Relaxed structures: AuAlO2

In AuAlO2, every Al atom was replaced by Sc, Ga or In. Each began in the structure of AuAlO2, and the atoms and the lattice relaxed within its symmetry.

AuAlO2 (P63/mmc), relaxed in PBEsol (VASP):
{"group": "P6_3/mmc", "cell": {"a": 2.898, "c": 12.176}, "sites": [["Al", "2a", 0, 0, 0], ["Au", "2c", "1/3", "2/3", 0.25], ["O", "4f", "1/3", "2/3", 0.0777]]}

AuGaO2 (P63/mmc), held on the lattice of AuAlO2, relaxed in PBEsol (VASP):
{"group": "P6_3/mmc", "cell": {"a": 2.898, "c": 12.175}, "sites": [["Au", "2c", "1/3", "2/3", 0.25], ["Ga", "2a", 0, 0, 0], ["O", "4f", "1/3", "2/3", 0.0824]]}
